Relaxed structures: Zr2Mo2C3

One point defect at a time was put into Zr2Mo2C3: Zr vacancy (6-fold site); Mo vacancy (3-fold site); Zr interstitial. The perfect cell has 28 atoms. Its lattice was held, and the atoms relaxed.

Zr2Mo2C3 (R3m), relaxed in PBEsol:
{"group": "R3m", "cell": {"a": 3.162, "c": 30.428}, "sites": [["C", "3a", 0, 0, 0.0075], ["C", "3a", 0, 0, 0.4995], ["C", "3a", 0, 0, 0.9122], ["Mo", "3a", 0, 0, 0.2062], ["Mo", "3a", 0, 0, 0.3733], ["Zr", "3a", 0, 0, 0.6249], ["Zr", "3a", 0, 0, 0.7914]]}

Zr2Mo2C3 (R3m), relaxed in r2SCAN+D3(BJ)-ATM:
{"group": "R3m", "cell": {"a": 3.182, "c": 30.567}, "sites": [["C", "3a", 0, 0, 0.0878], ["C", "3a", 0, 0, 0.5005], ["C", "3a", 0, 0, 0.9923], ["Mo", "3a", 0, 0, 0.6267], ["Mo", "3a", 0, 0, 0.7938], ["Zr", "3a", 0, 0, 0.2086], ["Zr", "3a", 0, 0, 0.3753]]}

A neutral Zr vacancy (6-fold site) in Zr2Mo2C3 (R3m), 28-atom cell, relaxed in r2SCAN:
{"group": "R3m", "cell": {"a": 6.38, "c": 30.632}, "sites": [["C", "3a", 0, 0, 0.4117], ["C", "3a", 0, 0, 0.5075], ["C", "3a", 0, 0, 0.999], ["C", "9b", 0.0101, 0.505, 0.5087], ["C", "9b", 0.1689, 0.3378, 0.7466], ["C", "9b", 0.1692, 0.3384, 0.3331], ["Mo", "3a", 0, 0, 0.703], ["Mo", "3a", 0, 0, 0.8731], ["Mo", "9b", 0.0156, 0.5078, 0.872], ["Mo", "9b", 0.0206, 0.5103, 0.7084], ["Zr", "3a", 0, 0, 0.2947], ["Zr", "9b", 0.1667, 0.3334, 0.6241], ["Zr", "9b", 0.1678, 0.3357, 0.4559]]}

A neutral Zr vacancy (6-fold site) in Zr2Mo2C3 (R3m), 28-atom cell, relaxed in PBEsol:
{"group": "R3m", "cell": {"a": 6.325, "c": 30.428}, "sites": [["C", "3a", 0, 0, 0.0881], ["C", "3a", 0, 0, 0.5007], ["C", "3a", 0, 0, 0.9925], ["C", "9b", 0.0037, 0.5018, 0.5001], ["C", "9b", 0.005, 0.5025, 0.0867], ["C", "9b", 0.1703, 0.3406, 0.3254], ["Mo", "3a", 0, 0, 0.6268], ["Mo", "3a", 0, 0, 0.7961], ["Mo", "9b", 0.1734, 0.3469, 0.9611], ["Mo", "9b", 0.1737, 0.3474, 0.1254], ["Zr", "3a", 0, 0, 0.2063], ["Zr", "9b", 0.002, 0.501, 0.3769], ["Zr", "9b", 0.1667, 0.3334, 0.5425]]}

A neutral Zr vacancy (6-fold site) in Zr2Mo2C3 (R3m), 28-atom cell, relaxed in r2SCAN+D3(BJ)-ATM:
{"group": "R3m", "cell": {"a": 6.364, "c": 30.567}, "sites": [["C", "3a", 0, 0, 0.4117], ["C", "3a", 0, 0, 0.5075], ["C", "3a", 0, 0, 0.9989], ["C", "9b", 0.0098, 0.5049, 0.5086], ["C", "9b", 0.169, 0.338, 0.7466], ["C", "9b", 0.1691, 0.3382, 0.333], ["Mo", "3a", 0, 0, 0.7032], ["Mo", "3a", 0, 0, 0.8732], ["Mo", "9b", 0.0153, 0.5076, 0.8722], ["Mo", "9b", 0.0199, 0.51, 0.7083], ["Zr", "3a", 0, 0, 0.2944], ["Zr", "9b", 0, 0.5, 0.2906], ["Zr", "9b", 0.1678, 0.3355, 0.456]]}

A neutral Mo vacancy (3-fold site) in Zr2Mo2C3 (R3m), 28-atom cell, relaxed in r2SCAN:
{"group": "R3m", "cell": {"a": 6.38, "c": 30.632}, "sites": [["C", "3a", 0, 0, 0.4124], ["C", "3a", 0, 0, 0.51], ["C", "3a", 0, 0, 0.9962], ["C", "9b", 0.0003, 0.5002, 0.9998], ["C", "9b", 0.0017, 0.5008, 0.4125], ["C", "9b", 0.1697, 0.3394, 0.8416], ["Mo", "3a", 0, 0, 0.7086], ["Mo", "9b", 0.0152, 0.5076, 0.8716], ["Mo", "9b", 0.1671, 0.3342, 0.039], ["Zr", "3a", 0, 0, 0.1199], ["Zr", "3a", 0, 0, 0.2906], ["Zr", "9b", 0.0076, 0.5038, 0.2921], ["Zr", "9b", 0.1682, 0.3364, 0.4598]]}

A neutral Mo vacancy (3-fold site) in Zr2Mo2C3 (R3m), 28-atom cell, relaxed in PBEsol:
{"group": "R3m", "cell": {"a": 6.325, "c": 30.428}, "sites": [["C", "3a", 0, 0, 0.0034], ["C", "3a", 0, 0, 0.4907], ["C", "3a", 0, 0, 0.5878], ["C", "9b", 0.0004, 0.5002, 0.0002], ["C", "9b", 0.0023, 0.5012, 0.4914], ["C", "9b", 0.1673, 0.3345, 0.9207], ["Mo", "3a", 0, 0, 0.292], ["Mo", "9b", 0.1677, 0.3354, 0.6277], ["Mo", "9b", 0.1737, 0.3474, 0.4615], ["Zr", "3a", 0, 0, 0.7089], ["Zr", "3a", 0, 0, 0.8793], ["Zr", "9b", 0.0027, 0.5013, 0.8736], ["Zr", "9b", 0.17, 0.34, 0.0418]]}

A neutral Mo vacancy (3-fold site) in Zr2Mo2C3 (R3m), 28-atom cell, relaxed in r2SCAN+D3(BJ)-ATM:
{"group": "R3m", "cell": {"a": 6.364, "c": 30.567}, "sites": [["C", "3a", 0, 0, 0.4123], ["C", "3a", 0, 0, 0.5099], ["C", "3a", 0, 0, 0.9961], ["C", "9b", 0.0001, 0.5001, 0.9998], ["C", "9b", 0.0015, 0.5008, 0.4125], ["C", "9b", 0.1692, 0.3384, 0.8418], ["Mo", "3a", 0, 0, 0.7084], ["Mo", "9b", 0.0149, 0.5074, 0.8718], ["Mo", "9b", 0.1668, 0.3337, 0.0389], ["Zr", "3a", 0, 0, 0.1201], ["Zr", "3a", 0, 0, 0.2905], ["Zr", "9b", 0.0075, 0.5037, 0.2918], ["Zr", "9b", 0.1682, 0.3364, 0.4598]]}

A neutral Zr interstitial in Zr2Mo2C3 (R3m), 28-atom cell, relaxed in r2SCAN:
29
Lattice="-3.1902 5.5256 0 -3.1902 -5.5256 0 3.1902 -1.8419 10.2108" pbc="T T T"
C -4.746 -2.74 0.051
C -1.497 -2.654 0.117
C -3.048 0.031 0.117
Zr -0.792 -0.457 0.455
Mo -3.141 1.87 1.016
Mo -3.158 -3.597 1.144
Mo -4.694 -0.936 1.144
Mo -2.369 -1.368 1.812
C 0.201 0.116 2.343
Zr -1.537 -4.571 3.745
Zr 0.03 -1.773 3.662
Zr -1.52 0.912 3.662
Zr -3.217 -1.857 4.071
C -3.114 1.886 4.927
C -1.53 -0.883 5.04
C -1.636 -6.381 5.055
C -3.154 -3.752 5.055
Mo -0.038 -0.022 6.157
Mo -1.373 -2.763 6.251
Mo -3.079 0.192 6.251
Mo -1.695 2.705 6.261
C -1.485 -4.541 7.333
C -3.129 -1.807 7.39
C 0.018 -1.819 7.453
C -1.567 0.926 7.453
Zr 1.608 -0.802 8.556
Zr 0.109 1.793 8.556
Zr -1.564 -0.903 8.801
Zr 0.076 -3.64 8.891

A neutral Zr interstitial in Zr2Mo2C3 (R3m), 28-atom cell, relaxed in PBEsol:
29
Lattice="-3.1624 5.4775 0 -3.1624 -5.4775 0 3.1624 -1.8258 10.1427" pbc="T T T"
C -4.695 -2.711 0.042
C -1.485 -2.62 0.12
C -3.011 0.023 0.12
Zr -0.755 -0.436 0.4
Mo -3.106 1.859 1.027
Mo -3.119 -3.554 1.151
Mo -4.638 -0.924 1.151
Mo -2.299 -1.327 1.802
C 0.165 0.095 2.323
Zr -1.531 -4.536 3.722
Zr 0.031 -1.766 3.655
Zr -1.514 0.91 3.655
Zr -3.211 -1.854 3.996
C -3.102 1.861 4.918
C -1.615 -6.33 5.033
C -3.127 -3.711 5.033
C -1.533 -0.885 4.98
Mo -0.049 -0.028 6.136
Mo -1.402 -2.712 6.199
Mo -3.049 0.142 6.199
Mo -1.662 2.692 6.211
C -1.483 -4.508 7.262
C -3.104 -1.792 7.351
C 0.013 -1.804 7.404
C -1.556 0.914 7.404
Zr 1.591 -0.786 8.504
Zr 0.115 1.771 8.504
Zr 0.071 -3.611 8.817
Zr -1.54 -0.889 8.761

A neutral Zr interstitial in Zr2Mo2C3 (R3m), 28-atom cell, relaxed in r2SCAN+D3(BJ)-ATM:
29
Lattice="-3.1822 5.5118 0 -3.1822 -5.5118 0 3.1822 -1.8373 10.1891" pbc="T T T"
C -4.732 -2.732 0.05
C -1.493 -2.645 0.118
C -3.037 0.03 0.118
Zr -0.784 -0.453 0.443
Mo -3.132 1.866 1.022
Mo -3.147 -3.586 1.145
Mo -4.679 -0.933 1.145
Mo -2.353 -1.358 1.81
C 0.193 0.111 2.338
Zr -1.534 -4.56 3.735
Zr 0.029 -1.771 3.654
Zr -1.519 0.911 3.654
Zr -3.214 -1.856 4.051
C -3.109 1.879 4.92
C -1.631 -6.366 5.044
C -3.147 -3.741 5.044
C -1.529 -0.883 5.024
Mo -0.041 -0.024 6.147
Mo -1.377 -2.751 6.236
Mo -3.071 0.183 6.236
Mo -1.688 2.7 6.246
C -1.483 -4.531 7.313
C -3.122 -1.802 7.377
C 0.017 -1.814 7.438
C -1.563 0.922 7.438
Zr 1.603 -0.798 8.539
Zr 0.111 1.788 8.539
Zr -1.559 -0.9 8.789
Zr 0.076 -3.631 8.87
